Monoclinic WSMoO9 from first principles

WSMoO9 was modelled from W2MoO9 (Cmmm; itself made from WO3 by substitution) by replacing 50% of the W by Cr in an ordered pattern, then replacing Cr by S.

Method
We optimised the atoms and lattice with plane-wave PBEsol in Quantum ESPRESSO, keeping the symmetry. For comparison we relaxed it with the machine-learned potential PET-OMat-S.

Computing times, on virtual CPUs of a shared server
Method | k-points | One run
PBEsol (Quantum ESPRESSO) | 5×5×9 | 3.5 min on 16 CPUs
revTPSS (VASP) | 5×5×9 | not given
PET-OMat-S | n/a | under 1 s on 1 CPU
One run is the wall time to compute the 12-atom cell from scratch, at fixed geometry with those k-points, plus any analysis of its bands, orbitals and charges, which differs between methods.

A machine-learned potential finds that this structure, once disturbed, distorts and gains at least 174 meV per atom. The density of states is a broadened average over interpolated bands, and can be 20% or more from the value at the Fermi level itself. The orbitals' densities at the program's own Fermi level add up to more than the PBEsol density of states. Two such values in three are over 10% too low, and some by half. The formation energy's elemental references include the S8 molecule.

Structure
data_WSMoO9
_symmetry_space_group_name_H-M 'P2/m'
_symmetry_Int_Tables_number 10
_cell_length_a 6.827
_cell_length_b 3.722
_cell_length_c 6.833
_cell_angle_alpha 90
_cell_angle_beta 116.25
_cell_angle_gamma 90
loop_
_atom_site_label
_atom_site_fract_x
_atom_site_fract_y
_atom_site_fract_z
O1 0.2452 0 0.4374
O2 0.8001 0 0.1998
O3 0.4352 0 0.244
O4 0.5 0.5 0.5
O5 0.5 0.5 0
O6 0 0.5 0.5
Mo1 0 0 0.5
S1 0.5 0 0.5
W1 0.5 0 0

Properties
Formation energy (eV/atom): PBEsol gives −1.445
Volume per atom (Å³): PBEsol gives 12.98, PET-OMat-S gives 13.50
Bulk modulus (GPa): PET-OMat-S gives 154
Density of states within 0.4 eV of E_F (states/eV per atom): PBEsol gives 0.15

It has no band gap in PBEsol, and the states at the Fermi level are mainly O p.

Stability
At 0 K, PET-OMat-S finds it unstable, with imaginary vibration at the zone centre (down to 708i cm⁻¹).